Crystal record: BaThSb2 (R-3m)

The starting structure is a calculated one from the Alexandria database (agm001966330).

How was it computed?
Our DFT code relaxed the cell in r2SCAN, with our DFT code's soft PAW datasets, plane waves to 500 eV, Gaussian smearing of 0.02 eV. That geometry also served for r2SCAN+SOC (our DFT code). A copy was also relaxed with PBEsol (our DFT code) and the machine-learned potential MACE-MPA-0.

Computing times, on virtual CPUs of a shared AMD EPYC server
Method | k-points | One run
r2SCAN (our DFT code) | 7×7×7 | 32 s on 1 CPU
r2SCAN (VASP) | 7×7×7 | not given
PBEsol (our DFT code) | 7×7×7 | 22 s on 1 CPU
r2SCAN+SOC (our DFT code) | 7×7×7 | 60 s on 1 CPU
HISS (our DFT code) | 4×4×4 | 61 s on 1 CPU
HSE06 (VASP) | 4×4×4 | not given
HSE06 (our DFT code) | 4×4×4 | 54 s on 1 CPU
MACE-MPA-0 | n/a | under 1 s on 1 CPU
One run is the wall time to compute the 4-atom cell from scratch, at fixed geometry with those k-points, plus any analysis of its bands, orbitals and charges, which differs between methods.

Where are the atoms?
Trigonal, R-3m (No. 166, hexagonal axes), with a = 4.693 Å, c = 23.959 Å
Sb 6c (0, 0, 0.2390)
Ba 3a (0, 0, 0)
Th 3b (0, 0, 1/2)

Ba has 6 Sb at 3.53 Å; Th has 6 Sb at 3.22 Å.

What does the calculation predict?
Band gap (eV): r2SCAN gives 0.33, PBEsol gives 0.00, r2SCAN+SOC gives 0.14
Formation energy (eV/atom): r2SCAN gives −1.285, PBEsol gives −1.013, MACE-MPA-0 gives −1.013
Volume per atom (Å³): r2SCAN gives 38.08, PBEsol gives 36.27, MACE-MPA-0 gives 38.05
Bulk modulus (GPa): PBEsol gives 49, MACE-MPA-0 gives 46
Harmonic-mean electron mass (m_e): r2SCAN gives 0.235
Harmonic-mean hole mass (m_e): r2SCAN gives 0.31
Shear modulus (GPa): PBEsol gives 27, MACE-MPA-0 gives 27
Debye temperature from elasticity (K): PBEsol gives 195, MACE-MPA-0 gives 199
Highest TO phonon at Γ (cm⁻¹): PBEsol gives 124, MACE-MPA-0 gives 125

In r2SCAN the gap is indirect; the valence edge is mainly Sb p and Th f; the conduction edge is mainly Th d.

What is known of its stability?
At 0 K, PBEsol finds no imaginary vibration at the zone centre.